Relaxed structures from a DFT study of Ag on Hf's site in HfO2 (P21/c)

They can include metastable forms and reference structures, such as a clean host or a free molecule. Learned potentials proposed many of the starting structures, and made any amorphous part.

A periodic cell (AgHf23O48, charge -3), relaxed in r2SCAN:
72
Lattice="5.9776 -5.1817 -5.2301 5.9776 5.1817 -5.2301 3.3847 0 10.4407" pbc="T T T"
O 8.425 0.811 -7.018
Hf 10.234 -0.2 -6.785
Hf 7.332 -2.83 -6.286
Hf 7.292 2.385 -6.324
O 9.044 -1.695 -6.082
O 10.873 1.209 -5.295
O 6.122 3.788 -5.296
O 11.366 -1.259 -5.097
O 6.235 -1.244 -5.119
O 8.055 -3.283 -4.455
O 8.032 1.741 -4.426
Hf 9.741 -2.362 -4.174
Hf 9.787 2.798 -4.148
Hf 6.871 0.211 -3.722
Hf 11.975 0.22 -3.693
O 8.63 -0.807 -3.431
O 5.299 1.267 -2.763
O 10.399 1.346 -2.711
O 5.085 -3.714 -2.571
O 5.857 -1.326 -2.516
O 10.899 -1.318 -2.485
O 5.634 3.684 -2.429
O 2.52 0.847 -1.821
O 7.611 0.868 -1.807
O 12.7 0.853 -1.802
Hf 4.236 -0.246 -1.557
O 7.658 -4.289 -1.546
Hf 9.328 -0.209 -1.525
Hf 14.459 -0.209 -1.547
Hf 6.431 -2.837 -1.09
Hf 6.418 2.354 -1.086
O 3.064 -1.757 -0.837
O 8.162 -1.706 -0.804
O 8.15 3.423 -0.813
O 4.868 1.237 -0.133
O 9.973 1.263 -0.117
O 5.366 -1.253 0.091
O 10.466 -1.244 0.116
O 7.173 1.724 0.829
O 12.273 1.747 0.811
O 7.139 -3.385 0.902
Hf 8.902 -2.379 1.081
Hf 8.897 2.811 1.065
Ag 0.867 0.153 1.479
Hf 5.996 0.2 1.535
Hf 11.122 0.224 1.525
O 12.831 -0.838 1.747
O 7.756 -0.833 1.785
O 7.732 4.326 1.785
O 2.816 -0.923 1.857
O 9.581 -3.877 2.431
O 4.452 1.348 2.486
O 9.53 1.352 2.485
O 10.026 -1.352 2.717
O 5.078 -1.343 2.735
O 10.07 3.848 2.654
O 6.763 0.886 3.415
Hf 3.308 -0.217 3.672
Hf 8.472 -0.23 3.698
Hf 5.59 -2.796 4.136
Hf 5.57 2.378 4.127
O 7.274 -1.686 4.416
O 7.214 3.511 4.402
O 8.97 -3.794 4.914
O 9.112 1.219 5.094
O 4.041 1.273 5.11
O 4.478 -1.247 5.31
O 6.344 1.721 6.017
Hf 8.095 -2.436 6.307
Hf 8.051 2.834 6.285
Hf 5.168 0.207 6.717
O 6.89 -0.888 7.004

A periodic cell (AgHf23O48, charge -1), relaxed in r2SCAN:
72
Lattice="5.9776 -5.1817 -5.2301 5.9776 5.1817 -5.2301 3.3847 0 10.4407" pbc="T T T"
O 8.441 0.815 -7.02
Hf 10.267 -0.187 -6.81
Hf 7.348 -2.743 -6.337
Hf 7.31 2.333 -6.329
O 9.047 -1.701 -6.042
O 10.842 1.25 -5.295
O 6.167 3.81 -5.151
O 6.217 -1.265 -5.122
O 11.374 -1.231 -5.097
O 8.034 -3.257 -4.364
O 8.034 1.752 -4.405
Hf 9.79 2.787 -4.165
Hf 4.674 -2.406 -4.085
Hf 9.82 -2.329 -4.14
Hf 6.88 0.202 -3.71
Hf 11.984 0.242 -3.698
O 8.644 -0.811 -3.439
O 5.295 1.26 -2.748
O 10.418 1.348 -2.71
O 5.125 -3.74 -2.611
O 5.835 -1.317 -2.515
O 10.923 -1.32 -2.486
O 5.646 3.697 -2.436
O 2.505 0.863 -1.775
O 7.607 0.857 -1.806
O 12.722 0.854 -1.784
O 7.613 -4.313 -1.623
Hf 14.42 -0.247 -1.568
Hf 4.236 -0.232 -1.532
Hf 9.326 -0.212 -1.524
Hf 6.432 -2.84 -1.12
Hf 6.428 2.362 -1.095
O 3.043 -1.745 -0.824
O 8.167 -1.718 -0.817
O 8.175 3.413 -0.843
O 4.857 1.261 -0.114
O 9.971 1.257 -0.116
O 10.473 -1.252 0.111
O 5.356 -1.243 0.096
O 7.161 1.737 0.837
O 12.275 1.742 0.807
O 7.139 -3.393 0.872
Ag 1.196 0.159 0.874
Hf 8.882 -2.372 1.075
Hf 8.894 2.796 1.063
Hf 5.984 0.21 1.533
Hf 11.118 0.22 1.515
O 2.724 -0.77 1.726
O 12.819 -0.855 1.76
O 7.726 -0.842 1.795
O 7.74 4.336 1.775
O 9.558 -3.841 2.48
O 9.529 1.336 2.484
O 4.442 1.368 2.505
O 4.908 -1.334 2.708
O 10.028 -1.329 2.713
O 10.04 3.836 2.713
O 6.723 0.841 3.444
Hf 3.275 -0.167 3.694
Hf 8.452 -0.224 3.699
Hf 5.565 -2.79 4.143
Hf 5.565 2.369 4.151
O 7.311 -1.761 4.397
O 7.293 3.433 4.402
O 9.144 -3.943 5.063
O 9.119 1.234 5.099
O 4.008 1.258 5.123
O 4.49 -1.251 5.338
O 6.304 1.72 6.053
Hf 8.025 2.795 6.356
Hf 5.135 0.205 6.753
O 6.865 -0.883 7.027

A periodic cell (AgHf23O48, charge -1, atomic moments summing to 1.9 μB), relaxed in r2SCAN:
72
Lattice="5.9776 -5.1817 -5.2301 5.9776 5.1817 -5.2301 3.3847 0 10.4407" pbc="T T T"
O 8.445 0.845 -7.011
Hf 10.19 -0.217 -6.765
Hf 7.279 -2.838 -6.31
Hf 7.289 2.4 -6.316
O 9.016 -1.739 -6.037
O 10.847 1.235 -5.332
O 6.178 3.92 -5.181
O 11.329 -1.267 -5.114
O 6.221 -1.228 -5.118
O 8.013 -3.411 -4.437
O 8.025 1.757 -4.409
Hf 9.733 -2.388 -4.15
Hf 9.785 2.774 -4.165
Hf 6.865 0.222 -3.711
Hf 11.98 0.205 -3.711
O 8.601 -0.839 -3.437
O 5.218 -3.81 -2.661
O 5.296 1.325 -2.739
O 10.403 1.333 -2.735
O 5.811 -1.326 -2.512
O 10.894 -1.332 -2.504
O 5.74 3.78 -2.475
O 2.499 0.853 -1.816
O 7.607 0.861 -1.804
O 12.704 0.859 -1.828
O 7.666 -4.284 -1.693
Hf 4.214 -0.225 -1.544
Hf 9.329 -0.213 -1.535
Hf 14.459 -0.185 -1.542
Hf 6.418 -2.798 -1.101
Hf 6.436 2.36 -1.082
O 3.061 -1.748 -0.826
O 8.16 -1.721 -0.822
O 8.162 3.45 -0.823
O 4.869 1.239 -0.121
O 9.975 1.258 -0.123
O 5.369 -1.266 0.098
O 10.467 -1.249 0.107
O 7.167 -3.444 0.811
O 7.178 1.724 0.811
O 12.282 1.728 0.806
Hf 8.898 -2.374 1.07
Hf 8.897 2.812 1.075
Hf 6.001 0.209 1.52
Hf 11.112 0.219 1.524
Ag 0.968 0.117 1.668
O 2.794 -0.861 1.823
O 7.73 -0.861 1.788
O 12.82 -0.867 1.793
O 7.725 4.318 1.784
O 9.569 -3.863 2.434
O 4.449 1.339 2.493
O 9.54 1.344 2.486
O 4.987 -1.345 2.733
O 10.021 -1.344 2.716
O 10.046 3.848 2.692
O 6.753 0.88 3.405
Hf 3.394 -0.227 3.713
Hf 8.465 -0.218 3.693
Hf 5.588 -2.816 4.14
Hf 5.583 2.384 4.126
O 7.266 -1.691 4.412
O 7.274 3.487 4.4
O 8.99 -3.8 4.945
O 4.026 1.263 5.096
O 9.111 1.265 5.094
O 4.492 -1.255 5.33
O 6.331 1.73 6.013
Hf 8.074 -2.416 6.289
Hf 8.046 2.838 6.286
Hf 5.17 0.214 6.729
O 6.88 -0.878 7.01

A periodic cell (AgHf23O48, charge +1), relaxed in r2SCAN:
72
Lattice="5.9776 -5.1817 -5.2301 5.9776 5.1817 -5.2301 3.3847 0 10.4407" pbc="T T T"
O 8.476 0.861 -7.004
Hf 10.153 -0.252 -6.728
Hf 7.243 -2.843 -6.322
Hf 7.31 2.388 -6.313
O 8.989 -1.778 -5.978
O 10.836 1.249 -5.37
O 11.309 -1.283 -5.119
O 6.21 -1.213 -5.117
O 6.211 4.041 -5.07
O 7.961 -3.514 -4.386
O 8.027 1.751 -4.399
Hf 9.78 2.746 -4.177
Hf 9.749 -2.412 -4.113
Hf 6.869 0.218 -3.696
Hf 11.99 0.188 -3.721
O 8.586 -0.875 -3.428
O 10.407 1.315 -2.753
O 5.33 -3.901 -2.75
O 5.303 1.365 -2.706
O 5.774 -1.344 -2.508
O 10.904 -1.349 -2.513
O 5.845 3.833 -2.495
O 12.704 0.871 -1.852
O 7.641 -4.311 -1.752
O 7.613 0.843 -1.797
O 2.49 0.86 -1.801
Hf 4.199 -0.212 -1.528
Hf 9.342 -0.221 -1.538
Hf 14.451 -0.155 -1.542
Hf 6.42 -2.759 -1.092
Hf 6.475 2.34 -1.049
O 3.056 -1.738 -0.804
O 8.167 -1.739 -0.828
O 8.173 3.459 -0.805
O 4.875 1.234 -0.092
O 9.982 1.246 -0.121
O 5.376 -1.282 0.108
O 10.479 -1.259 0.106
O 7.198 -3.497 0.748
O 7.197 1.706 0.814
O 12.297 1.699 0.798
Hf 8.91 -2.377 1.07
Hf 8.909 2.807 1.101
Hf 6.009 0.205 1.523
Hf 11.116 0.203 1.524
O 7.715 -0.895 1.801
O 2.75 -0.834 1.829
Ag 0.986 0.095 1.753
O 7.722 4.306 1.794
O 12.828 -0.905 1.853
O 9.566 -3.862 2.433
O 4.446 1.324 2.514
O 9.564 1.326 2.492
O 4.907 -1.348 2.725
O 10.026 -1.347 2.719
O 10.033 3.844 2.742
O 6.758 0.879 3.401
Hf 8.467 -0.212 3.693
Hf 3.433 -0.234 3.761
Hf 5.578 -2.833 4.147
Hf 5.604 2.383 4.132
O 7.238 -1.674 4.421
O 7.331 3.48 4.419
O 8.971 -3.768 4.929
O 4.034 1.258 5.094
O 9.121 1.3 5.104
O 4.502 -1.265 5.356
O 6.335 1.73 6.019
Hf 8.053 -2.395 6.261
Hf 8.041 2.823 6.296
Hf 5.177 0.214 6.745
O 6.871 -0.874 7.029

A periodic cell (AgHf23O48, charge -2, atomic moments summing to 1 μB), relaxed in r2SCAN:
72
Lattice="5.9776 -5.1817 -5.2301 5.9776 5.1817 -5.2301 3.3847 0 10.4407" pbc="T T T"
O 8.442 0.823 -7.022
Hf 10.26 -0.192 -6.807
Hf 7.338 -2.784 -6.299
Hf 7.3 2.359 -6.323
O 9.056 -1.7 -6.073
O 10.853 1.237 -5.299
O 6.123 3.784 -5.235
O 6.224 -1.252 -5.119
O 11.375 -1.238 -5.108
O 8.046 -3.232 -4.402
O 8.03 1.755 -4.414
Hf 9.783 -2.333 -4.158
Hf 9.792 2.794 -4.154
Hf 6.873 0.211 -3.715
Hf 11.982 0.233 -3.696
O 8.642 -0.786 -3.442
O 5.291 1.276 -2.752
O 10.41 1.352 -2.711
O 5.133 -3.739 -2.608
O 5.841 -1.317 -2.516
O 10.908 -1.314 -2.492
O 5.67 3.717 -2.457
O 2.51 0.859 -1.792
O 7.602 0.867 -1.803
O 12.712 0.86 -1.796
O 7.634 -4.305 -1.62
Hf 4.235 -0.233 -1.541
Hf 9.323 -0.205 -1.526
Hf 14.44 -0.225 -1.55
Hf 6.436 -2.843 -1.117
Hf 6.419 2.371 -1.097
O 3.049 -1.74 -0.821
O 8.167 -1.715 -0.819
O 8.164 3.423 -0.822
O 4.861 1.258 -0.123
O 9.969 1.264 -0.116
O 5.36 -1.244 0.096
O 10.467 -1.245 0.113
O 7.163 1.737 0.832
O 12.27 1.748 0.812
O 7.145 -3.396 0.872
Hf 8.892 -2.373 1.078
Ag 1.102 0.131 1.097
Hf 8.893 2.806 1.068
Hf 5.988 0.212 1.532
Hf 11.12 0.224 1.522
O 2.762 -0.858 1.813
O 7.738 -0.837 1.786
O 12.824 -0.848 1.752
O 7.735 4.336 1.781
O 9.565 -3.854 2.467
O 9.53 1.344 2.487
O 4.443 1.364 2.495
O 4.988 -1.336 2.725
O 10.026 -1.337 2.718
O 10.05 3.845 2.689
O 6.738 0.862 3.43
Hf 3.295 -0.192 3.692
Hf 8.46 -0.228 3.698
Hf 5.576 -2.79 4.141
Hf 5.562 2.375 4.138
O 7.294 -1.727 4.404
O 7.24 3.473 4.394
O 9.043 -3.873 5.016
O 9.114 1.22 5.096
O 4.014 1.268 5.122
O 4.485 -1.246 5.331
O 6.317 1.719 6.031
Hf 8.077 -2.421 6.332
Hf 8.032 2.814 6.315
Hf 5.149 0.208 6.743
O 6.874 -0.883 7.02

A periodic cell (AgHf23O48, atomic moments summing to 0.9 μB), relaxed in r2SCAN:
72
Lattice="5.9776 -5.1817 -5.2301 5.9776 5.1817 -5.2301 3.3847 0 10.4407" pbc="T T T"
O 8.472 0.874 -7.019
Hf 10.174 -0.249 -6.743
Hf 7.276 -2.838 -6.311
Hf 7.303 2.391 -6.309
O 9.007 -1.738 -6.01
O 10.84 1.253 -5.364
O 11.325 -1.267 -5.095
O 6.21 -1.213 -5.118
O 6.202 4.003 -5.071
O 8.011 -3.409 -4.428
O 8.031 1.748 -4.401
Hf 9.783 2.757 -4.174
Hf 9.746 -2.394 -4.127
Hf 6.87 0.214 -3.702
Hf 11.989 0.194 -3.711
O 8.602 -0.851 -3.422
O 5.328 -3.911 -2.747
O 5.298 1.295 -2.729
O 10.41 1.323 -2.746
O 5.788 -1.366 -2.513
O 10.908 -1.338 -2.491
O 5.716 3.737 -2.435
O 7.611 0.847 -1.796
O 2.504 0.857 -1.809
O 12.711 0.869 -1.836
O 7.661 -4.301 -1.748
Hf 4.211 -0.227 -1.539
Hf 9.339 -0.219 -1.531
Hf 14.459 -0.167 -1.526
Hf 6.427 -2.784 -1.098
Hf 6.447 2.336 -1.06
O 3.055 -1.741 -0.804
O 8.164 -1.734 -0.821
O 8.161 3.458 -0.811
O 4.874 1.235 -0.106
O 9.981 1.253 -0.122
O 5.377 -1.276 0.103
O 10.47 -1.259 0.114
O 7.188 -3.481 0.772
O 7.189 1.713 0.825
O 12.297 1.706 0.795
Hf 8.906 -2.379 1.077
Hf 8.897 2.81 1.095
Hf 6.006 0.209 1.525
Hf 11.113 0.212 1.526
Ag 0.99 0.088 1.748
O 7.716 -0.887 1.803
O 12.809 -0.888 1.821
O 2.746 -0.841 1.82
O 7.727 4.311 1.802
O 9.572 -3.865 2.434
O 4.449 1.331 2.506
O 9.549 1.336 2.491
O 4.928 -1.348 2.726
O 10.022 -1.342 2.722
O 10.036 3.847 2.737
O 6.755 0.878 3.407
Hf 3.421 -0.237 3.743
Hf 8.467 -0.213 3.696
Hf 5.585 -2.828 4.145
Hf 5.6 2.384 4.136
O 7.249 -1.679 4.421
O 7.318 3.479 4.423
O 8.992 -3.778 4.933
O 4.03 1.255 5.094
O 9.121 1.291 5.099
O 4.496 -1.264 5.35
O 6.331 1.722 6.022
Hf 8.068 -2.411 6.265
Hf 8.04 2.822 6.318
Hf 5.174 0.209 6.744
O 6.867 -0.895 7.027

A periodic cell (AgHf23O48, charge -2, atomic moments summing to 1 μB), relaxed in r2SCAN:
72
Lattice="5.9776 -5.1817 -5.2301 5.9776 5.1817 -5.2301 3.3847 0 10.4407" pbc="T T T"
O 8.446 0.824 -7.032
Hf 10.218 -0.217 -6.796
Hf 7.299 -2.845 -6.313
Hf 7.282 2.391 -6.336
O 9.03 -1.73 -6.074
O 10.843 1.232 -5.33
O 6.14 3.813 -5.29
O 6.224 -1.253 -5.131
O 11.345 -1.258 -5.132
O 8.032 -3.368 -4.453
O 8.02 1.752 -4.42
Hf 9.737 -2.379 -4.178
Hf 9.776 2.793 -4.167
Hf 6.864 0.207 -3.728
Hf 11.975 0.217 -3.715
O 8.608 -0.834 -3.449
O 5.294 1.295 -2.763
O 5.208 -3.806 -2.664
O 10.387 1.336 -2.738
O 5.823 -1.343 -2.526
O 10.892 -1.33 -2.518
O 5.713 3.744 -2.497
O 2.509 0.842 -1.83
O 7.596 0.844 -1.813
O 12.685 0.832 -1.813
Hf 4.227 -0.239 -1.562
Hf 14.458 -0.212 -1.556
O 7.662 -4.313 -1.472
Hf 9.326 -0.217 -1.543
Hf 6.433 -2.823 -1.088
Hf 6.424 2.358 -1.107
O 8.174 3.398 -0.855
O 3.062 -1.76 -0.848
O 8.162 -1.718 -0.818
O 4.864 1.242 -0.138
O 9.972 1.254 -0.132
O 5.359 -1.253 0.084
O 10.464 -1.249 0.099
O 7.16 1.735 0.81
O 12.273 1.737 0.795
O 7.11 -3.358 0.911
Hf 8.892 -2.377 1.074
Hf 8.894 2.804 1.051
Hf 5.991 0.207 1.516
Hf 11.12 0.215 1.511
Ag 0.955 0.153 1.608
O 12.829 -0.862 1.755
O 2.778 -0.846 1.804
O 7.745 -0.826 1.769
O 7.733 4.334 1.752
O 9.574 -3.869 2.432
O 4.434 1.342 2.485
O 9.535 1.342 2.471
O 10.058 3.842 2.645
O 4.997 -1.352 2.706
O 10.021 -1.353 2.706
O 6.744 0.872 3.402
Hf 3.334 -0.206 3.704
Hf 8.461 -0.228 3.681
Hf 5.579 -2.812 4.117
Hf 5.567 2.379 4.119
O 7.27 -1.707 4.389
O 7.227 3.492 4.38
O 8.982 -3.826 4.933
O 9.111 1.219 5.08
O 4.036 1.268 5.11
O 4.485 -1.25 5.303
O 6.342 1.715 6
Hf 8.083 -2.434 6.28
Hf 8.053 2.827 6.256
Hf 5.169 0.206 6.712
O 6.886 -0.888 6.99

A periodic cell (AgHf47O96, charge -3), relaxed in r2SCAN:
144
Lattice="-4.249 10.3634 -5.2171 -4.249 -10.3634 -5.2171 -6.8419 0 10.4537" pbc="T T T"
Ag -7.617 0.136 -8.972
O -8.855 -1.507 -7.629
O -6.855 -4.321 -7.036
Hf -10.219 -0.207 -6.758
O -6.834 0.881 -6.748
Hf -8.047 -2.836 -6.307
Hf -8.05 2.341 -6.3
O -6.328 -1.765 -6.018
O -6.319 3.479 -6.011
O -4.634 -8.977 -5.504
O -4.485 -3.917 -5.34
O -9.612 1.232 -5.253
O -4.457 1.265 -5.31
O -4.494 6.38 -5.336
O -9.111 -1.263 -5.065
O -7.292 -3.48 -4.389
O -7.297 6.901 -4.413
O -7.344 1.791 -4.309
Hf -5.518 -7.622 -4.121
Hf -10.674 -2.37 -4.129
Hf -5.577 -2.377 -4.143
Hf -5.583 2.794 -4.134
Hf -5.567 8.005 -4.139
Hf -8.442 -4.991 -3.686
Hf -3.344 -4.961 -3.7
Hf -8.474 0.222 -3.674
Hf -3.358 0.216 -3.704
Hf -8.457 5.397 -3.698
Hf -3.349 5.383 -3.711
O -6.732 -6.078 -3.405
O -11.843 -0.871 -3.4
O -6.749 -0.862 -3.422
O -6.742 4.323 -3.415
O -4.925 6.431 -2.754
O -10.018 -3.859 -2.727
O -4.924 -3.849 -2.731
O -10.044 1.335 -2.681
O -4.943 1.316 -2.727
O -5.139 -8.902 -2.553
O -4.378 -6.485 -2.5
O -9.549 -1.345 -2.473
O -4.452 -1.341 -2.502
O -9.535 3.841 -2.49
O -4.442 3.812 -2.497
O -7.714 -4.339 -1.792
O -2.602 -4.294 -1.804
O -7.74 0.837 -1.761
O -12.831 0.851 -1.786
O -2.636 0.868 -1.826
O -7.719 6.043 -1.795
Hf -5.984 -5.427 -1.536
Hf -11.124 -0.233 -1.494
Hf -6.006 -0.221 -1.524
Hf -5.996 4.955 -1.534
Hf -8.892 -2.827 -1.085
Hf -3.791 -2.807 -1.088
Hf -8.904 2.364 -1.063
Hf -3.77 2.369 -1.079
Hf -8.879 7.561 -1.073
O -7.17 -6.921 -0.8
O -12.28 -1.754 -0.809
O -7.172 -1.749 -0.819
O -2.17 -1.661 -0.799
O -7.175 3.439 -0.815
O -2.11 3.502 -0.795
O -7.19 8.645 -0.779
O -10.427 -3.97 -0.124
O -5.36 -3.934 -0.12
O -10.464 1.241 -0.089
O -5.359 1.252 -0.12
O -10.456 6.444 -0.105
O -5.355 6.424 -0.119
O -9.968 -6.46 0.133
O -4.877 -6.434 0.119
O -9.962 -1.274 0.117
O -4.889 -1.255 0.118
O -9.946 3.937 0.117
O -4.877 3.922 0.119
O -8.147 -8.634 0.825
O -13.266 -3.481 0.806
O -8.153 -3.46 0.817
O -8.159 1.721 0.824
O -3.058 1.727 0.813
O -13.257 1.922 0.795
O -8.146 6.896 0.819
Hf -6.423 -7.564 1.099
Hf -11.529 -2.393 1.101
Hf -6.436 -2.378 1.085
Hf -11.567 2.81 1.081
Hf -6.439 2.795 1.083
Hf -9.322 -4.98 1.54
Hf -4.212 0.214 1.526
Hf -9.327 5.395 1.545
Hf -9.348 0.195 1.555
O -7.588 -6.034 1.791
O -7.586 -0.856 1.791
O -2.525 -0.863 1.796
O -7.6 4.307 1.8
O -12.678 4.385 1.799
O -12.502 -0.929 1.874
O -10.889 -3.865 2.508
O -5.769 -3.846 2.489
O -10.881 1.345 2.525
O -5.792 1.335 2.486
O -10.884 6.533 2.509
O -10.406 -6.523 2.742
O -5.3 -1.349 2.724
O -5.293 3.833 2.732
O -10.387 9.036 2.685
O -10.25 -1.355 2.761
O -10.397 3.858 2.755
O -8.566 -4.304 3.419
O -3.525 0.82 3.443
O -8.562 0.873 3.426
O -8.573 6.026 3.422
Hf -11.982 -5.417 3.72
Hf -6.845 -5.391 3.696
Hf -12.045 -0.221 3.692
Hf -6.856 -0.219 3.69
Hf -6.867 4.949 3.699
Hf -11.982 4.953 3.713
Hf -9.749 -2.801 4.142
Hf -9.762 2.363 4.149
Hf -4.634 2.358 4.137
Hf -9.782 7.567 4.148
Hf -9.747 -8.012 4.189
O -7.995 -6.883 4.364
O -8.013 -1.724 4.425
O -8.029 3.447 4.423
O -6.2 1.248 5.091
O -10.961 8.947 5.172
O -10.849 -6.405 5.344
O -10.857 -1.259 5.349
O -5.712 -1.255 5.327
O -10.828 3.898 5.355
O -9.011 -3.441 6.042
O -8.991 1.701 6.033
Hf -7.287 -2.365 6.313
Hf -7.283 2.794 6.321
Hf -5.07 0.211 6.745
O -8.48 -0.877 7.033
O -8.469 4.287 7.04
O -6.626 1.309 7.672
Hf -7.728 -0.214 8.929

A periodic cell (AgHf47O96, charge -1), relaxed in r2SCAN:
144
Lattice="-4.249 10.3634 -5.2171 -4.249 -10.3634 -5.2171 -6.8419 0 10.4537" pbc="T T T"
O -8.815 -1.474 -7.649
O -6.862 -4.341 -7.014
Hf -10.19 -0.193 -6.777
O -6.861 0.875 -6.85
Hf -8.044 -2.82 -6.306
Hf -8.044 2.335 -6.322
O -6.303 -1.766 -6.053
O -6.313 3.474 -6.017
O -4.462 -9.13 -5.365
O -4.482 -3.932 -5.338
O -9.606 1.242 -5.27
O -4.477 1.259 -5.32
O -4.48 6.413 -5.338
O -9.096 -1.259 -5.075
O -7.286 -3.467 -4.391
O -7.301 6.9 -4.401
O -7.318 1.767 -4.346
Hf -5.541 -7.589 -4.071
Hf -10.674 -2.357 -4.137
Hf -5.572 -2.375 -4.14
Hf -5.585 2.805 -4.132
Hf -5.583 7.982 -4.074
Hf -8.452 -4.973 -3.687
Hf -3.344 -4.965 -3.695
Hf -8.463 0.225 -3.685
Hf -3.365 0.213 -3.706
Hf -8.46 5.393 -3.689
Hf -3.349 5.382 -3.696
O -6.735 -6.069 -3.403
O -11.857 -0.863 -3.39
O -6.734 -0.859 -3.424
O -6.743 4.318 -3.404
O -10.022 -3.849 -2.721
O -4.917 -3.841 -2.728
O -10.039 1.334 -2.686
O -4.917 1.324 -2.721
O -4.924 6.44 -2.736
O -5.091 -8.922 -2.595
O -4.395 -6.478 -2.493
O -9.549 -1.337 -2.481
O -4.429 -1.337 -2.488
O -9.544 3.844 -2.48
O -4.428 3.822 -2.489
O -7.716 -4.326 -1.793
O -2.6 -4.298 -1.807
O -7.726 0.85 -1.774
O -12.836 0.874 -1.756
O -2.603 0.859 -1.809
O -7.721 6.047 -1.786
Hf -5.989 -5.41 -1.518
Hf -11.111 -0.22 -1.506
Hf -5.995 -0.218 -1.523
Hf -5.997 4.956 -1.522
Hf -8.885 -2.813 -1.088
Hf -3.787 -2.812 -1.08
Hf -8.892 2.365 -1.072
Hf -3.767 2.367 -1.076
Hf -8.868 7.574 -1.075
O -7.176 -6.91 -0.792
O -12.297 -1.732 -0.8
O -7.172 -1.73 -0.81
O -2.079 -1.726 -0.798
O -7.173 3.445 -0.801
O -2.038 3.426 -0.807
O -7.177 8.658 -0.785
O -10.459 -3.925 -0.11
O -5.357 -3.926 -0.116
O -10.472 1.26 -0.086
O -5.351 1.255 -0.113
O -10.454 6.449 -0.108
O -5.355 6.43 -0.11
O -9.976 -6.434 0.129
O -4.878 -6.429 0.126
O -9.971 -1.259 0.114
O -4.874 -1.255 0.12
O -9.952 3.941 0.128
O -4.858 3.921 0.119
O -8.158 -8.632 0.836
O -13.261 -3.463 0.827
O -8.152 -3.457 0.81
O -8.162 1.723 0.826
O -3.041 1.724 0.815
O -8.148 6.913 0.824
Ag -14.152 0.159 0.91
O -13.281 1.922 0.885
Hf -6.421 -7.562 1.096
Hf -11.529 -2.395 1.083
Hf -6.432 -2.372 1.089
Hf -11.496 2.842 1.121
Hf -6.431 2.799 1.088
Hf -9.316 -4.962 1.536
Hf -9.345 0.21 1.548
Hf -4.214 0.221 1.537
Hf -9.309 5.406 1.534
O -12.619 -0.785 1.75
O -7.6 -6.043 1.813
O -7.618 -0.871 1.807
O -2.528 -0.87 1.795
O -7.594 4.313 1.808
O -12.677 4.367 1.803
O -10.891 -3.855 2.503
O -5.776 -3.846 2.495
O -5.803 1.335 2.498
O -10.889 1.363 2.524
O -10.876 6.522 2.502
O -10.396 -6.505 2.736
O -10.431 -1.34 2.722
O -5.31 -1.339 2.73
O -5.289 3.836 2.733
O -10.39 3.86 2.748
O -10.41 9.026 2.734
O -8.579 -4.299 3.424
O -3.507 0.84 3.436
O -8.589 0.859 3.432
O -8.568 6.032 3.429
Hf -11.988 -5.411 3.718
Hf -6.85 -5.376 3.695
Hf -12.07 -0.171 3.708
Hf -6.864 -0.216 3.701
Hf -11.988 4.96 3.72
Hf -6.847 4.953 3.7
Hf -9.728 -7.93 4.132
Hf -9.775 -2.795 4.142
Hf -4.633 2.358 4.142
Hf -9.756 7.522 4.136
Hf -9.759 2.369 4.158
O -8.008 -6.884 4.417
O -8.044 -1.72 4.416
O -8.03 3.451 4.419
O -6.211 1.255 5.112
O -10.838 -6.44 5.344
O -5.732 -1.25 5.346
O -10.895 8.981 5.314
O -10.852 -1.255 5.351
O -10.829 3.913 5.355
O -9.018 -3.448 6.031
O -9.005 1.711 6.039
Hf -7.295 -2.381 6.301
Hf -7.292 2.802 6.312
Hf -5.076 0.218 6.76
O -8.477 -0.877 7.026
O -8.463 4.301 7.037
O -6.636 1.343 7.718
Hf -7.757 -0.254 8.898
